Relaxed structures: Pb2AlNbO6

Biaxial strain was applied to Pb2AlNbO6 in the (001) plane. Positive strain is tensile. Indices refer to the conventional cell of the ordered crystal (Pmm2). On the tetragonal axes of the simpler crystal in which Nb and Pb aren't told apart, (001) is of the type {100}. The atoms and the rest of the lattice relaxed, so that the only stress is the imposed one.

Pb2AlNbO6 (Pmm2), -1.5% biaxial strain in the (001) plane, relaxed in LDA (VASP):
{"group": "Pmm2", "cell": {"a": 3.844, "b": 7.622, "c": 3.994}, "sites": [["Al", "1d", 0.5, 0.5, 0.4533], ["Nb", "1c", 0.5, 0, 0.4381], ["O", "1a", 0, 0, 0.5006], ["O", "1b", 0, 0.5, 0.4758], ["O", "1c", 0.5, 0, 0.9689], ["O", "1d", 0.5, 0.5, 0.969], ["O", "2h", 0.5, 0.255, 0.4749], ["Pb", "2g", 0, 0.2814, 0.932]]}

Pb2AlNbO6 (Pmm2), -0.75% biaxial strain in the (001) plane, relaxed in LDA (VASP):
{"group": "Pmm2", "cell": {"a": 3.873, "b": 7.68, "c": 3.962}, "sites": [["Al", "1d", 0.5, 0.5, 0.4552], ["Nb", "1c", 0.5, 0, 0.4431], ["O", "1a", 0, 0, 0.4946], ["O", "1b", 0, 0.5, 0.4741], ["O", "1c", 0.5, 0, 0.9684], ["O", "1d", 0.5, 0.5, 0.9674], ["O", "2h", 0.5, 0.2546, 0.4736], ["Pb", "2g", 0, 0.2819, 0.9348]]}

Pb2AlNbO6 (Pmm2), +0.75% biaxial strain in the (001) plane, relaxed in LDA (VASP):
{"group": "Pmm2", "cell": {"a": 3.932, "b": 7.796, "c": 3.908}, "sites": [["Al", "1d", 0.5, 0.5, 0.4577], ["Nb", "1c", 0.5, 0, 0.4526], ["O", "1a", 0, 0, 0.4834], ["O", "1b", 0, 0.5, 0.4714], ["O", "1c", 0.5, 0, 0.9673], ["O", "1d", 0.5, 0.5, 0.9651], ["O", "2h", 0.5, 0.2537, 0.4713], ["Pb", "2g", 0, 0.2829, 0.9398]]}

Pb2AlNbO6 (Pmm2), +1.5% biaxial strain in the (001) plane, relaxed in LDA (VASP):
{"group": "Pmm2", "cell": {"a": 3.961, "b": 7.854, "c": 3.888}, "sites": [["Al", "1d", 0.5, 0.5, 0.4586], ["Nb", "1c", 0.5, 0, 0.4553], ["O", "1a", 0, 0, 0.4796], ["O", "1b", 0, 0.5, 0.4703], ["O", "1c", 0.5, 0, 0.9671], ["O", "1d", 0.5, 0.5, 0.9646], ["O", "2h", 0.5, 0.2531, 0.4707], ["Pb", "2g", 0, 0.2834, 0.9413]]}

Pb2AlNbO6 (Pmm2), +1.5% biaxial strain in the (001) plane, other dimensions held, relaxed in LDA (VASP):
{"group": "Pmm2", "cell": {"a": 3.961, "b": 7.854, "c": 3.933}, "sites": [["Al", "1d", 0.5, 0.5, 0.4564], ["Nb", "1c", 0.5, 0, 0.4509], ["O", "1a", 0, 0, 0.4864], ["O", "1b", 0, 0.5, 0.4748], ["O", "1c", 0.5, 0, 0.9705], ["O", "1d", 0.5, 0.5, 0.9668], ["O", "2h", 0.5, 0.2529, 0.4753], ["Pb", "2g", 0, 0.2833, 0.9315]]}
